Relaxed structures: KAuTe2

Films of KAuTe2 with (100) faces were cut to different thicknesses. Each has the bulk's composition, and bare surfaces. Indices refer to the conventional cell of the ordered crystal (P4/mbm). The in-plane lattice was held at the bulk's, and all atoms relaxed.

KAuTe2 (P4/mbm), relaxed in HSE06 (VASP):
{"group": "P4/mbm", "cell": {"a": 8.35, "c": 3.993}, "sites": [["Au", "2d", 0, 0.5, 0], ["K", "2a", 0, 0, 0], ["Te", "4h", 0.1489, 0.6489, 0.5]]}

The (100) surface of KAuTe2 (P4/mbm), 4.0 Å film, relaxed in HSE06 (VASP):
4
Lattice="8.3504 0 0 0 3.9938 0 0 0 15.5028" pbc="T T F"
Te 2.818 1.997 6.637
K 0 0 7.751
Au 4.175 0 7.751
Te 5.532 1.997 8.865

The (100) surface of KAuTe2 (P4/mbm), 4.0 Å film, relaxed in PBEsol (VASP):
4
Lattice="8.0756 0 0 0 3.9941 0 0 0 15.5028" pbc="T T F"
Te 2.745 1.997 6.572
K 0 0 7.751
Au 4.038 0 7.751
Te 5.331 1.997 8.931

The (100) surface of KAuTe2 (P4/mbm), 4.0 Å film, relaxed in r2SCAN (VASP):
4
Lattice="8.2634 0 0 0 3.9968 0 0 0 15.5028" pbc="T T F"
Te 2.79 1.998 6.596
K 0 0 7.751
Au 4.132 0 7.751
Te 5.474 1.998 8.907

The (100) surface of KAuTe2 (P4/mbm), 8.0 Å film, relaxed in HSE06 (VASP):
8
Lattice="8.3504 0 0 0 3.9938 0 0 0 19.5226" pbc="T T F"
Te 2.778 1.997 6.303
Au 4.087 0 7.462
K 0.217 0 8.056
Te 5.444 1.997 8.59
Te 1.269 1.997 10.932
K 4.392 0 11.467
Au 8.262 0 12.06
Te 6.953 1.997 13.22

The (100) surface of KAuTe2 (P4/mbm), 8.0 Å film, relaxed in PBEsol (VASP):
8
Lattice="8.0756 0 0 0 3.9941 0 0 0 19.5226" pbc="T T F"
Te 2.72 1.997 6.363
Au 3.962 0 7.587
K 0.153 0 7.991
Te 5.279 1.997 8.759
Te 1.241 1.997 10.764
K 4.191 0 11.532
Au 7.999 0 11.936
Te 6.758 1.997 13.159

The (100) surface of KAuTe2 (P4/mbm), 8.0 Å film, relaxed in r2SCAN (VASP):
8
Lattice="8.2634 0 0 0 3.9968 0 0 0 19.5226" pbc="T T F"
Te 2.751 1.998 6.308
Au 4.043 0 7.508
K 0.195 0 8.033
Te 5.407 1.998 8.658
Te 1.275 1.998 10.865
K 4.326 0 11.49
Au 8.174 0 12.014
Te 6.883 1.998 13.215

The (100) surface of KAuTe2 (P4/mbm), 12.1 Å film, relaxed in HSE06 (VASP):
12
Lattice="8.3504 0 0 0 3.9938 0 0 0 23.5425" pbc="T T F"
Te 2.703 1.997 6.278
Au 3.955 0 7.503
K 8.322 0 7.801
Te 5.271 1.997 8.684
Te 1.274 1.997 10.563
Au 0 0 11.771
K 4.175 0 11.771
Te 7.076 1.997 12.98
Te 3.08 1.997 14.859
K 0.028 0 15.741
Au 4.395 0 16.039
Te 5.647 1.997 17.265

The (100) surface of KAuTe2 (P4/mbm), 12.1 Å film, relaxed in PBEsol (VASP):
12
Lattice="8.0756 0 0 0 3.9941 0 0 0 23.5425" pbc="T T F"
Te 2.633 1.997 6.411
Au 3.84 0 7.672
K 8.025 0 7.878
Te 5.141 1.997 8.866
Te 1.254 1.997 10.539
Au 0 0 11.771
K 4.038 0 11.771
Te 6.821 1.997 13.003
Te 2.935 1.997 14.677
K 0.05 0 15.665
Au 4.236 0 15.871
Te 5.443 1.997 17.132

The (100) surface of KAuTe2 (P4/mbm), 12.1 Å film, relaxed in r2SCAN (VASP):
12
Lattice="8.2634 0 0 0 3.9968 0 0 0 23.5425" pbc="T T F"
Te 2.69 1.998 6.312
Au 3.928 0 7.572
K 8.233 0 7.83
Te 5.256 1.998 8.769
Te 1.282 1.998 10.544
Au 0 0 11.771
K 4.132 0 11.771
Te 6.982 1.998 12.999
Te 3.008 1.998 14.774
K 0.03 0 15.712
Au 4.335 0 15.97
Te 5.573 1.998 17.231

The (100) surface of KAuTe2 (P4/mbm), 16.1 Å film, relaxed in HSE06 (VASP):
16
Lattice="8.3504 0 0 0 3.9938 0 0 0 27.5623" pbc="T T F"
Te 2.77 1.997 6.198
Au 4.034 0 7.41
K 0.063 0 7.751
Te 5.363 1.997 8.574
Te 1.307 1.997 10.527
K 4.298 0 11.601
Au 0.059 0 11.765
Te 7.157 1.997 12.996
Te 2.982 1.997 14.566
Au 4.234 0 15.797
K 0.123 0 15.961
Te 5.482 1.997 17.035
Te 1.187 1.997 18.988
K 4.238 0 19.812
Au 8.209 0 20.153
Te 6.946 1.997 21.364

The (100) surface of KAuTe2 (P4/mbm), 16.1 Å film, relaxed in PBEsol (VASP):
16
Lattice="8.0756 0 0 0 3.9941 0 0 0 27.5623" pbc="T T F"
Te 2.704 1.997 6.399
Au 3.921 0 7.649
K 0.037 0 7.879
Te 5.229 1.997 8.833
Te 1.284 1.997 10.565
K 4.129 0 11.704
Au 0.047 0 11.816
Te 6.876 1.997 13.056
Te 2.838 1.997 14.507
Au 4.085 0 15.746
K 0.091 0 15.858
Te 5.322 1.997 16.998
Te 1.192 1.997 18.73
K 4.075 0 19.683
Au 7.959 0 19.913
Te 6.741 1.997 21.164

The (100) surface of KAuTe2 (P4/mbm), 16.1 Å film, relaxed in r2SCAN (VASP):
16
Lattice="8.2634 0 0 0 3.9968 0 0 0 27.5623" pbc="T T F"
Te 2.746 1.998 6.229
Au 3.995 0 7.477
K 0.054 0 7.772
Te 5.334 1.998 8.66
Te 1.31 1.998 10.514
K 4.241 0 11.634
Au 0.054 0 11.772
Te 7.056 1.998 13.021
Te 2.924 1.998 14.541
Au 4.186 0 15.79
K 0.109 0 15.928
Te 5.442 1.998 17.048
Te 1.203 1.998 18.902
K 4.185 0 19.79
Au 8.127 0 20.085
Te 6.878 1.998 21.334
